Relaxed structures: Hg2Zn5S6Se

One point defect at a time was put into Hg2Zn5S6Se: Zn vacancy (site 3 of 5); Hg vacancy (next to 2 S and 2 Se); Hg vacancy (next to 4 S). The perfect cell has 28 atoms. Its lattice was held, and the atoms relaxed.

Hg2Zn5S6Se (P1), relaxed in r2SCAN:
28
Lattice="-6.5458 1.9553 -0.0009 0 7.8212 0 1.1885 -3.9106 -11.8104" pbc="T T T"
Zn -5.212 -1.956 -11.747
Zn -5.212 1.955 -11.747
Se -1.094 0.001 -11.637
Se -1.094 3.912 -11.637
Hg -1.843 -1.953 -10.034
Hg -1.843 1.957 -10.034
S -4.355 1.955 -9.572
S -4.355 5.866 -9.572
Zn -4.825 0 -8.345
Zn -4.825 3.91 -8.345
S -0.571 -1.956 -7.84
S -0.571 1.955 -7.84
Zn -1.206 0 -6.708
Zn -1.206 3.91 -6.708
S -3.536 0 -6.365
S -3.536 3.91 -6.365
Zn -4.154 1.955 -5.187
Zn -4.154 5.866 -5.187
S 0.092 0 -4.781
S 0.092 3.91 -4.781
Hg -0.594 1.955 -3.28
Hg -0.594 5.866 -3.28
S -3.145 1.955 -3.07
S -3.145 5.866 -3.07
Zn -3.621 3.911 -1.865
Zn -3.621 7.821 -1.865
S -5.819 3.91 -1.107
S -5.819 7.82 -1.107

Hg2Zn5S6Se (P1), relaxed in PBEsol:
28
Lattice="-6.4983 1.9435 0.0007 0 7.7739 0 1.1828 -3.887 -11.7264" pbc="T T T"
Zn -5.17 -1.945 -11.664
Zn -5.17 1.942 -11.664
Se -1.087 0.001 -11.546
Se -1.087 3.888 -11.546
Hg -1.829 -1.941 -9.958
Hg -1.829 1.945 -9.958
S -4.317 1.943 -9.503
S -4.317 5.83 -9.503
Zn -4.786 0 -8.286
Zn -4.786 3.887 -8.286
S -0.565 -1.944 -7.785
S -0.565 1.943 -7.785
Zn -1.196 0 -6.661
Zn -1.196 3.887 -6.661
S -3.51 0 -6.317
S -3.51 3.887 -6.317
Zn -4.12 1.944 -5.147
Zn -4.12 5.831 -5.147
S 0.092 0 -4.742
S 0.092 3.887 -4.742
Hg -0.589 1.944 -3.265
Hg -0.589 5.831 -3.265
S -3.114 1.943 -3.045
S -3.114 5.83 -3.045
Zn -3.595 3.887 -1.851
Zn -3.595 7.774 -1.851
S -5.784 3.886 -1.104
S -5.784 7.773 -1.104

A neutral Zn vacancy (site 3 of 5) in Hg2Zn5S6Se (P1), 28-atom cell, relaxed in r2SCAN:
27
Lattice="-6.5458 1.9553 -0.0009 0 7.8212 0 1.1885 -3.9106 -11.8104" pbc="T T T"
Zn -5.222 -1.956 -11.752
Zn -5.23 1.959 -11.76
Se -1.136 0.002 -11.597
Se -1.135 3.899 -11.583
Hg -1.774 -1.96 -9.876
Hg -1.798 1.934 -9.85
S -4.356 1.955 -9.59
S -4.339 5.879 -9.594
Zn -4.856 -0.005 -8.298
Zn -4.837 3.926 -8.335
S -0.573 -1.903 -7.753
S -0.533 1.936 -7.756
Zn -1.159 3.918 -6.754
S -3.573 -0.003 -6.379
S -3.513 3.907 -6.361
Zn -4.17 1.915 -5.211
Zn -4.139 5.896 -5.227
S 0.065 0.007 -4.964
S 0.098 3.902 -4.764
Hg -0.562 1.836 -3.394
Hg -0.565 5.979 -3.415
S -3.133 1.949 -3.064
S -3.129 5.866 -3.065
Zn -3.633 3.907 -1.875
Zn -3.642 7.817 -1.867
S -5.855 3.909 -1.138
S -5.86 7.827 -1.143

A neutral Zn vacancy (site 3 of 5) in Hg2Zn5S6Se (P1), 28-atom cell, relaxed in PBEsol:
27
Lattice="-6.4983 1.9435 0.0007 0 7.7739 0 1.1828 -3.887 -11.7264" pbc="T T T"
Zn -5.181 -1.943 -11.668
Zn -5.188 1.945 -11.678
Se -1.129 0.001 -11.503
Se -1.128 3.88 -11.483
Hg -1.767 -1.944 -9.793
Hg -1.783 1.926 -9.778
S -4.318 1.942 -9.518
S -4.306 5.844 -9.518
Zn -4.805 3.901 -8.271
Zn -4.821 -0.005 -8.231
S -0.572 -1.866 -7.675
S -0.536 1.898 -7.683
Zn -1.145 3.894 -6.715
S -3.519 -0.002 -6.336
S -3.485 3.882 -6.312
Zn -4.148 1.9 -5.174
Zn -4.104 5.864 -5.189
S 0.043 0.004 -4.967
S 0.101 3.88 -4.728
Hg -0.553 1.819 -3.386
Hg -0.551 5.948 -3.398
S -3.103 1.935 -3.046
S -3.093 5.832 -3.042
Zn -3.602 3.883 -1.864
Zn -3.611 7.77 -1.85
S -5.818 3.883 -1.142
S -5.823 7.78 -1.141

A neutral Hg vacancy (next to 2 S and 2 Se) in Hg2Zn5S6Se (P1), 28-atom cell, relaxed in r2SCAN:
27
Lattice="-6.5458 1.9553 -0.0009 0 7.8212 0 1.1885 -3.9106 -11.8104" pbc="T T T"
Zn -5.254 -1.834 -11.683
Se -1.111 -0.721 -11.576
Se -1.15 4.679 -11.55
S -4.525 1.949 -9.668
S -4.188 5.923 -9.665
Hg -2.222 1.929 -9.262
Zn -4.725 4.075 -8.482
Zn -4.955 -0.176 -8.353
S -0.659 -1.981 -8.045
S -0.437 1.947 -7.753
Zn -1.164 -0.183 -6.754
Zn -1.15 4.058 -6.722
S -3.514 -0.027 -6.416
S -3.514 3.934 -6.402
Zn -4.131 1.941 -5.299
Zn -4.106 5.884 -5.131
S 0.125 -0.026 -4.839
S 0.126 3.926 -4.778
Hg -0.566 1.92 -3.35
Hg -0.557 5.894 -3.303
S -3.119 1.926 -3.195
S -3.111 5.904 -2.926
Zn -3.482 3.812 -1.887
Zn -3.637 7.946 -1.787
S -5.708 3.864 -1.229
S -5.926 7.85 -1.05
Zn -6.448 5.754 -0.132

A neutral Hg vacancy (next to 2 S and 2 Se) in Hg2Zn5S6Se (P1), 28-atom cell, relaxed in PBEsol:
27
Lattice="-6.4983 1.9435 0.0007 0 7.7739 0 1.1828 -3.887 -11.7264" pbc="T T T"
Zn -5.225 -1.825 -11.599
Se -1.117 -0.712 -11.462
Se -1.151 4.642 -11.436
S -4.498 1.934 -9.598
S -4.12 5.889 -9.606
Hg -2.201 1.923 -9.194
Zn -4.679 4.052 -8.427
Zn -4.908 -0.175 -8.299
S -0.659 -1.97 -8.023
S -0.421 1.937 -7.69
Zn -1.151 -0.185 -6.718
Zn -1.137 4.036 -6.684
S -3.486 -0.028 -6.371
S -3.485 3.912 -6.355
Zn -4.095 1.929 -5.256
Zn -4.071 5.848 -5.09
S 0.124 -0.028 -4.805
S 0.124 3.906 -4.744
Hg -0.561 1.911 -3.339
Hg -0.556 5.859 -3.281
S -3.089 1.913 -3.161
S -3.085 5.867 -2.9
Zn -3.456 3.789 -1.859
Zn -3.605 7.894 -1.761
S -5.681 3.839 -1.225
S -5.887 7.804 -1.044
Zn -6.419 5.722 -0.135

A neutral Hg vacancy (next to 4 S) in Hg2Zn5S6Se (P1), 28-atom cell, relaxed in r2SCAN:
27
Lattice="-6.5458 1.9553 -0.0009 0 7.8212 0 1.1885 -3.9106 -11.8104" pbc="T T T"
Se -1.084 3.895 -11.667
Se -1.085 0 -11.639
Hg -1.845 -1.984 -10.031
Hg -1.826 1.963 -9.986
S -4.35 1.954 -9.58
S -4.357 5.863 -9.584
Zn -4.81 -0.002 -8.326
Zn -4.815 3.908 -8.318
S -0.574 -1.958 -7.846
S -0.572 1.962 -7.789
Zn -1.184 -0.022 -6.621
Zn -1.2 3.936 -6.607
S -3.539 -0.001 -6.349
S -3.567 3.919 -6.327
Zn -4.221 1.944 -5.15
Zn -4.22 5.884 -5.104
S 0.055 -0.163 -4.689
S 0.038 4.102 -4.677
Hg -0.536 1.965 -3.482
S -3.12 1.954 -3.057
S -3.073 5.866 -3.098
Zn -3.689 7.76 -1.96
Zn -3.627 3.965 -1.944
S -5.852 7.818 -1.179
S -5.832 3.911 -1.14
Zn -6.325 1.902 -0.01
Zn -6.336 5.916 -0.005

A neutral Hg vacancy (next to 4 S) in Hg2Zn5S6Se (P1), 28-atom cell, relaxed in PBEsol:
27
Lattice="-6.4983 1.9435 0.0007 0 7.7739 0 1.1828 -3.887 -11.7264" pbc="T T T"
Se -1.076 -0.002 -11.554
Se -1.076 3.873 -11.58
Hg -1.828 -1.969 -9.956
Hg -1.806 1.95 -9.917
S -4.31 1.942 -9.515
S -4.319 5.825 -9.519
Zn -4.772 -0.003 -8.268
Zn -4.777 3.883 -8.26
S -0.57 -1.947 -7.787
S -0.568 1.951 -7.732
Zn -1.174 -0.02 -6.569
Zn -1.19 3.909 -6.553
S -3.515 -0.002 -6.298
S -3.543 3.896 -6.275
Zn -4.195 1.934 -5.11
Zn -4.196 5.847 -5.06
S 0.048 -0.175 -4.639
S 0.031 4.095 -4.624
Hg -0.53 1.954 -3.463
S -3.019 5.832 -3.08
S -3.087 1.94 -3.033
Zn -3.599 3.944 -1.933
Zn -3.658 7.708 -1.941
S -5.827 7.77 -1.201
S -5.795 3.889 -1.143
Zn -6.278 1.887 -0.015
Zn -6.288 5.883 -0.008
